Relaxed structures: Ba3Tb2O5Cl2

In Ba3Tb2O5Cl2, one Cl atom in 4 was replaced by Br, Te or I. All runs used one cell of 24 atoms, in which the atoms and the lattice relaxed.

Ba3Tb2O5Cl2 (I4/mmm), spin-polarized, relaxed in r2SCAN (our DFT code):
{"group": "I4/mmm", "cell": {"a": 4.444, "c": 24.968}, "sites": [["Ba", "2a", 0, 0, 0], ["Ba", "4e", 0, 0, 0.1619], ["Cl", "4e", 0, 0, 0.2943], ["O", "2b", 0, 0, 0.5], ["O", "8g", 0, 0.5, 0.0972], ["Tb", "4e", 0, 0, 0.4141]]}

Br substituting for Cl in Ba3Tb2O5Cl2 (I4/mmm), 1 in 4, spin-polarized, relaxed in PBEsol (our DFT code):
24
Lattice="-4.4065 4.4065 0 -4.4079 -4.4079 0 2.204 2.204 12.4661" pbc="T T T"
O -2.204 -2.204 0.013
O -2.203 2.203 0.006
Ba -4.407 -0.001 0.208
Tb -2.204 -2.204 2.149
Tb -2.203 2.203 2.143
O -4.408 -2.172 2.427
O -6.579 -0.001 2.427
O -2.236 0 2.427
O -4.407 2.171 2.427
Ba 0 0 3.961
Ba -4.407 -0.001 4.087
Cl -2.204 -2.204 5.097
Cl -2.203 2.203 5.103
Br 0 0 7.249
Cl -4.407 -0.001 7.363
Ba -2.204 -2.204 8.416
Ba -2.203 2.203 8.486
O -2.202 -0.03 10.037
O -4.436 2.204 10.037
O 0.03 2.202 10.037
O -2.204 4.436 10.037
Tb -4.407 -0.001 10.332
Tb 0 0 10.349
Ba -2.204 -2.204 12.307

Br substituting for Cl in Ba3Tb2O5Cl2 (I4/mmm), 1 in 4, spin-polarized, relaxed in r2SCAN (VASP):
24
Lattice="-4.4498 4.4498 0 -4.4506 -4.4506 0 2.2253 2.2253 12.5894" pbc="T T T"
O -2.225 -2.225 0.014
O -2.225 2.225 0.005
Ba -4.45 0 0.109
Tb -2.225 -2.225 2.159
Tb -2.225 2.225 2.155
O -4.451 -2.21 2.424
O -6.66 -0.001 2.424
O -2.24 0.001 2.424
O -4.449 2.209 2.424
Ba 0 0 4
Ba -4.45 0 4.089
Cl -2.225 -2.225 5.14
Cl -2.225 2.225 5.144
Br 0 0 7.329
Cl -4.45 0 7.439
Ba -2.225 -2.225 8.539
Ba -2.225 2.225 8.572
O -2.223 -0.014 10.163
O -4.463 2.226 10.163
O 0.014 2.223 10.163
O -2.226 4.463 10.163
Tb -4.45 0 10.446
Tb 0 0 10.462
Ba -2.225 -2.225 12.531
